Relaxed structures: TiSi3C4

Hydrostatic pressure was applied to TiSi3C4. The atoms and the lattice relaxed at each pressure.

TiSi3C4 (P3m1), relaxed in PBEsol (ABINIT):
{"group": "P3m1", "cell": {"a": 3.12, "c": 20.73}, "sites": [["C", "1a", 0, 0, 0.0047], ["C", "1a", 0, 0, 0.2466], ["C", "1a", 0, 0, 0.4876], ["C", "1a", 0, 0, 0.7629], ["C", "1b", "1/3", "2/3", 0.1253], ["C", "1b", "1/3", "2/3", 0.6251], ["C", "1c", "2/3", "1/3", 0.367], ["C", "1c", "2/3", "1/3", 0.8833], ["Si", "1a", 0, 0, 0.096], ["Si", "1a", 0, 0, 0.3381], ["Si", "1a", 0, 0, 0.8535], ["Si", "1b", "1/3", "2/3", 0.2169], ["Si", "1c", "2/3", "1/3", 0.4594], ["Si", "1c", "2/3", "1/3", 0.9749], ["Ti", "1a", 0, 0, 0.5876], ["Ti", "1b", "1/3", "2/3", 0.723]]}

TiSi3C4 (P3m1), at 1.5 GPa, relaxed in PBEsol (ABINIT):
{"group": "P3m1", "cell": {"a": 3.113, "c": 20.683}, "sites": [["C", "1a", 0, 0, 0.0047], ["C", "1a", 0, 0, 0.2466], ["C", "1a", 0, 0, 0.4876], ["C", "1a", 0, 0, 0.7629], ["C", "1b", "1/3", "2/3", 0.1253], ["C", "1b", "1/3", "2/3", 0.6251], ["C", "1c", "2/3", "1/3", 0.367], ["C", "1c", "2/3", "1/3", 0.8833], ["Si", "1a", 0, 0, 0.096], ["Si", "1a", 0, 0, 0.3381], ["Si", "1a", 0, 0, 0.8536], ["Si", "1b", "1/3", "2/3", 0.2169], ["Si", "1c", "2/3", "1/3", 0.4593], ["Si", "1c", "2/3", "1/3", 0.9749], ["Ti", "1a", 0, 0, 0.5875], ["Ti", "1b", "1/3", "2/3", 0.723]]}

TiSi3C4 (P3m1), at 3 GPa, relaxed in PBEsol (ABINIT):
{"group": "P3m1", "cell": {"a": 3.105, "c": 20.636}, "sites": [["C", "1a", 0, 0, 0.0047], ["C", "1a", 0, 0, 0.2466], ["C", "1a", 0, 0, 0.4876], ["C", "1a", 0, 0, 0.763], ["C", "1b", "1/3", "2/3", 0.1253], ["C", "1b", "1/3", "2/3", 0.6251], ["C", "1c", "2/3", "1/3", 0.367], ["C", "1c", "2/3", "1/3", 0.8834], ["Si", "1a", 0, 0, 0.096], ["Si", "1a", 0, 0, 0.3381], ["Si", "1a", 0, 0, 0.8536], ["Si", "1b", "1/3", "2/3", 0.2169], ["Si", "1c", "2/3", "1/3", 0.4593], ["Si", "1c", "2/3", "1/3", 0.9749], ["Ti", "1a", 0, 0, 0.5875], ["Ti", "1b", "1/3", "2/3", 0.723]]}

TiSi3C4 (P3m1), at 4.5 GPa, relaxed in PBEsol (ABINIT):
{"group": "P3m1", "cell": {"a": 3.098, "c": 20.59}, "sites": [["C", "1a", 0, 0, 0.0047], ["C", "1a", 0, 0, 0.2466], ["C", "1a", 0, 0, 0.4875], ["C", "1a", 0, 0, 0.763], ["C", "1b", "1/3", "2/3", 0.1253], ["C", "1b", "1/3", "2/3", 0.6251], ["C", "1c", "2/3", "1/3", 0.367], ["C", "1c", "2/3", "1/3", 0.8834], ["Si", "1a", 0, 0, 0.096], ["Si", "1a", 0, 0, 0.3381], ["Si", "1a", 0, 0, 0.8536], ["Si", "1b", "1/3", "2/3", 0.2169], ["Si", "1c", "2/3", "1/3", 0.4593], ["Si", "1c", "2/3", "1/3", 0.9749], ["Ti", "1a", 0, 0, 0.5874], ["Ti", "1b", "1/3", "2/3", 0.7229]]}
